Computed properties of Al2TaN3O (Immm)

This crystal was modelled from La2TaN3O (Immm) by replacing La by Al.

We optimised the atoms and lattice with plane-wave r2SCAN in our DFT code, keeping the symmetry. We then ran RPA@r2SCAN (VASP) on the result. For comparison we relaxed it with the hybrid HSE06 (our DFT code) and PBEsol (our DFT code).

Computing times, on virtual CPUs of a shared AMD EPYC server
Method | k-points | One run
r2SCAN (our DFT code) | 10×10×10 | 56 s on 1 CPU
r2SCAN (VASP) | 10×10×10 | not given
PBEsol (our DFT code) | 10×10×10 | 30 s on 1 CPU
r2SCAN (our DFT code, second run) | 10×10×10 | 26 s on 1 CPU
HSE06 (our DFT code) | 10×10×10 | 29 s on 8 CPUs
HISS (our DFT code) | 10×10×10 | 34 s on 8 CPUs
RPA@r2SCAN (VASP) | n/a | not given
One run is the wall time to compute the 7-atom cell from scratch, at fixed geometry with those k-points, plus any analysis of its bands, orbitals and charges, which differs between methods. The RPA's time for a cell covers about twenty starts of its program, on the primitive cell and several k-meshes, which count as one run.

The cell's proportions changed by 24% as it relaxed. A machine-learned potential finds that this structure, once disturbed, distorts and gains at least 891 meV per atom. The RPA's numerical error is about 5 meV per atom in a crystal with a clear gap and 15 in one without, or at times three times that, so it doesn't resolve smaller differences. HSE06 tends to make a metal's bands too wide and its moments too large, so a GGA is often nearer to measurement. The density of states is a broadened average over interpolated bands, and can be 20% or more from the value at the Fermi level itself.

Property | r2SCAN | HSE06 | PBEsol | RPA@r2SCAN
Formation energy (eV/atom) | −0.579 | −0.445 | −0.548 | −0.548
Volume per atom (Å³) | 12.02 | 11.92 | 11.97 | n/a
Density of states at E_F (states/eV per atom) | 0.17 | 0.09 | 0.23 | n/a
Highest phonon at Γ (cm⁻¹) | n/a | 1051 | 995 | n/a

It has no band gap in r2SCAN, and the states at the Fermi level are mainly N p. It has none in HSE06 or HISS either.

At 0 K, PBEsol finds it unstable, with imaginary vibration at the zone centre (down to 482i cm⁻¹).

{"space_group": "Immm (No. 71)", "abc_angstrom": [3.816, 4.179, 10.551], "angles": [90, 90, 90], "sites": [["N", "2d", 0, 0.5, 0], ["N", "4i", 0, 0, 0.1874], ["O", "2b", 0.5, 0, 0], ["Al", "4i", 0, 0, 0.3534], ["Ta", "2a", 0, 0, 0]]}